Relaxed structures: TiAl2

In TiAl2, one Ti atom in 12 was replaced by V, Mn or Zr. All runs used one cell of 36 atoms, in which the atoms and the lattice relaxed.

V substituting for Ti in TiAl2 (Cmmm), 1 in 12, relaxed in r2SCAN (VASP):
{"group": "Amm2", "cell": {"a": 7.938, "b": 11.72, "c": 12.066}, "sites": [["Al", "2a", 0, 0, 0.3333], ["Al", "2b", 0.5, 0, 0.3334], ["Al", "4c", 0.2479, 0, 0.5071], ["Al", "4c", 0.2483, 0, 0.8317], ["Al", "4c", 0.2499, 0, 0.1609], ["Al", "4d", 0, 0.1654, 0.8319], ["Al", "4e", 0.5, 0.1667, 0.8333], ["Al", "8f", 0.2476, 0.165, 0.6609], ["Al", "8f", 0.2495, 0.1672, 0.0057], ["Al", "8f", 0.2496, 0.1669, 0.3335], ["Ti", "2a", 0, 0, 0.9895], ["Ti", "2b", 0.5, 0, 0.6771], ["Ti", "2b", 0.5, 0, 0.9892], ["Ti", "4d", 0, 0.1661, 0.4901], ["Ti", "4d", 0, 0.1663, 0.177], ["Ti", "4e", 0.5, 0.166, 0.4901], ["Ti", "4e", 0.5, 0.1671, 0.1768], ["V", "2a", 0, 0, 0.6798]]}

V substituting for Ti in TiAl2 (Cmmm), 1 in 12, relaxed in PBEsol (Quantum ESPRESSO):
{"group": "Amm2", "cell": {"a": 7.897, "b": 11.675, "c": 12.044}, "sites": [["Al", "2a", 0, 0, 0.3333], ["Al", "2b", 0.5, 0, 0.3334], ["Al", "4c", 0.2476, 0, 0.5074], ["Al", "4c", 0.2485, 0, 0.8319], ["Al", "4c", 0.25, 0, 0.1605], ["Al", "4d", 0, 0.1655, 0.832], ["Al", "4e", 0.5, 0.1667, 0.8332], ["Al", "8f", 0.2475, 0.165, 0.6605], ["Al", "8f", 0.2495, 0.1671, 0.0061], ["Al", "8f", 0.2497, 0.1669, 0.3334], ["Ti", "2a", 0, 0, 0.9893], ["Ti", "2b", 0.5, 0, 0.6772], ["Ti", "2b", 0.5, 0, 0.989], ["Ti", "4d", 0, 0.1662, 0.4897], ["Ti", "4d", 0, 0.1662, 0.1772], ["Ti", "4e", 0.5, 0.1659, 0.4898], ["Ti", "4e", 0.5, 0.1671, 0.1771], ["V", "2a", 0, 0, 0.6803]]}

Mn substituting for Ti in TiAl2 (Cmmm), 1 in 12, spin-polarized, relaxed in r2SCAN (VASP):
{"group": "Amm2", "cell": {"a": 7.956, "b": 11.748, "c": 12.043}, "sites": [["Al", "2a", 0, 0, 0.3346], ["Al", "2b", 0.5, 0, 0.3344], ["Al", "4c", 0.2486, 0, 0.5074], ["Al", "4c", 0.2486, 0, 0.8309], ["Al", "4c", 0.2505, 0, 0.1612], ["Al", "4d", 0, 0.1651, 0.8304], ["Al", "4e", 0.5, 0.1667, 0.8333], ["Al", "8f", 0.248, 0.1659, 0.6612], ["Al", "8f", 0.2491, 0.1666, 0.0055], ["Al", "8f", 0.2493, 0.1674, 0.3335], ["Mn", "2a", 0, 0, 0.6762], ["Ti", "2a", 0, 0, 0.9893], ["Ti", "2b", 0.5, 0, 0.6776], ["Ti", "2b", 0.5, 0, 0.9903], ["Ti", "4d", 0, 0.1644, 0.1767], ["Ti", "4d", 0, 0.1667, 0.4904], ["Ti", "4e", 0.5, 0.1655, 0.1771], ["Ti", "4e", 0.5, 0.1666, 0.491]]}

Mn substituting for Ti in TiAl2 (Cmmm), 1 in 12, spin-polarized, relaxed in PBEsol (Quantum ESPRESSO):
{"group": "Amm2", "cell": {"a": 7.899, "b": 11.694, "c": 12.014}, "sites": [["Al", "2a", 0, 0, 0.335], ["Al", "2b", 0.5, 0, 0.3344], ["Al", "4c", 0.2466, 0, 0.5084], ["Al", "4c", 0.2479, 0, 0.8301], ["Al", "4c", 0.2509, 0, 0.1608], ["Al", "4d", 0, 0.1647, 0.8298], ["Al", "4e", 0.5, 0.1667, 0.833], ["Al", "8f", 0.2459, 0.1649, 0.6607], ["Al", "8f", 0.2492, 0.1668, 0.0058], ["Al", "8f", 0.2494, 0.1674, 0.3335], ["Mn", "2a", 0, 0, 0.6807], ["Ti", "2a", 0, 0, 0.9894], ["Ti", "2b", 0.5, 0, 0.6773], ["Ti", "2b", 0.5, 0, 0.9896], ["Ti", "4d", 0, 0.1637, 0.1769], ["Ti", "4d", 0, 0.1671, 0.4899], ["Ti", "4e", 0.5, 0.166, 0.177], ["Ti", "4e", 0.5, 0.166, 0.4909]]}

Zr substituting for Ti in TiAl2 (Cmmm), 1 in 12, relaxed in r2SCAN (VASP):
{"group": "Amm2", "cell": {"a": 7.993, "b": 11.786, "c": 12.155}, "sites": [["Al", "2a", 0, 0, 0.3329], ["Al", "2b", 0.5, 0, 0.333], ["Al", "4c", 0.2496, 0, 0.1607], ["Al", "4c", 0.2534, 0, 0.8363], ["Al", "4c", 0.2537, 0, 0.5035], ["Al", "4d", 0, 0.1685, 0.8361], ["Al", "4e", 0.5, 0.1668, 0.8335], ["Al", "8f", 0.2505, 0.1664, 0.3331], ["Al", "8f", 0.2507, 0.1663, 0.0061], ["Al", "8f", 0.2545, 0.1691, 0.6601], ["Ti", "2a", 0, 0, 0.9897], ["Ti", "2b", 0.5, 0, 0.6771], ["Ti", "2b", 0.5, 0, 0.9905], ["Ti", "4d", 0, 0.1675, 0.4883], ["Ti", "4d", 0, 0.1676, 0.1774], ["Ti", "4e", 0.5, 0.1658, 0.1774], ["Ti", "4e", 0.5, 0.1674, 0.4885], ["Zr", "2a", 0, 0, 0.6766]]}

Zr substituting for Ti in TiAl2 (Cmmm), 1 in 12, relaxed in PBEsol (Quantum ESPRESSO):
{"group": "Amm2", "cell": {"a": 7.952, "b": 11.74, "c": 12.124}, "sites": [["Al", "2a", 0, 0, 0.3329], ["Al", "2b", 0.5, 0, 0.333], ["Al", "4c", 0.2495, 0, 0.1604], ["Al", "4c", 0.2533, 0, 0.8363], ["Al", "4c", 0.2539, 0, 0.5039], ["Al", "4d", 0, 0.1684, 0.836], ["Al", "4e", 0.5, 0.1668, 0.8335], ["Al", "8f", 0.2505, 0.1665, 0.3331], ["Al", "8f", 0.2506, 0.1663, 0.0064], ["Al", "8f", 0.2546, 0.169, 0.6598], ["Ti", "2a", 0, 0, 0.9896], ["Ti", "2b", 0.5, 0, 0.6774], ["Ti", "2b", 0.5, 0, 0.9903], ["Ti", "4d", 0, 0.1674, 0.4882], ["Ti", "4d", 0, 0.1677, 0.1776], ["Ti", "4e", 0.5, 0.1657, 0.1776], ["Ti", "4e", 0.5, 0.1675, 0.4882], ["Zr", "2a", 0, 0, 0.6764]]}
